Computed properties of Hf2SSe3 (C2)

Hf2SSe3 was modelled from Ge2SSe3 (C2; itself made from GeSe2 by substitution) by replacing Ge by Sn, then replacing Sn by Hf.

We optimised the atoms and lattice with plane-wave PBEsol in VASP, keeping the symmetry. We then ran the hybrid HSE06@PBE (GPAW) on the result. For comparison we relaxed it with the machine-learned potential MACE-MPA-0.

Computing times, on virtual CPUs of a shared server
Method | k-points | One run
PBEsol (VASP) | 4×4×4 | not given
LAK (VASP) | 4×4×4 | not given
HSE06@PBE (GPAW) | 3×3×2 | 2 min on 8 CPUs
MACE-MPA-0 | n/a | under 1 s on 1 CPU
One run is the wall time to compute the 12-atom cell from scratch, at fixed geometry with those k-points, plus any analysis of its bands, orbitals and charges, which differs between methods.

The formation energy's elemental references include the S8 molecule.

Property | Method and value
Band gap (eV) | PBEsol gives 1.62, HSE06@PBE gives 2.57
Formation energy (eV/atom) | PBEsol gives −0.996, MACE-MPA-0 gives −1.128
Volume per atom (Å³) | PBEsol gives 30.48, MACE-MPA-0 gives 33.16
Bulk modulus (GPa) | MACE-MPA-0 gives 10
Harmonic-mean electron mass (m_e) | PBEsol gives 1.099
Harmonic-mean hole mass (m_e) | PBEsol gives 1.96

In PBEsol the gap is indirect; the valence edge is mainly Se p; the conduction edge is mainly Hf d.

At 0 K, MACE-MPA-0 finds no imaginary vibration in a supercell of 48 atoms.

The crystal is monoclinic (C2). Its primitive cell in POSCAR format:
Hf2SSe3
1.0
-1.3578 6.6249 -0.0284
6.7531 -0.3573 -0.0284
-0.0658 -0.0764 -8.2649
S Hf Se
2 4 6
Direct
0.1175 0.3662 0.0065
0.6338 0.8825 0.9935
0 0.4961 0.2454
0.996 0.004 0
0.5039 0 0.7546
0.5004 0.4996 0.5
0.6184 0.3707 0.2425
0.1194 0.3709 0.5039
0.1294 0.8773 0.252
0.1227 0.8706 0.748
0.6291 0.8806 0.4961
0.6293 0.3816 0.7575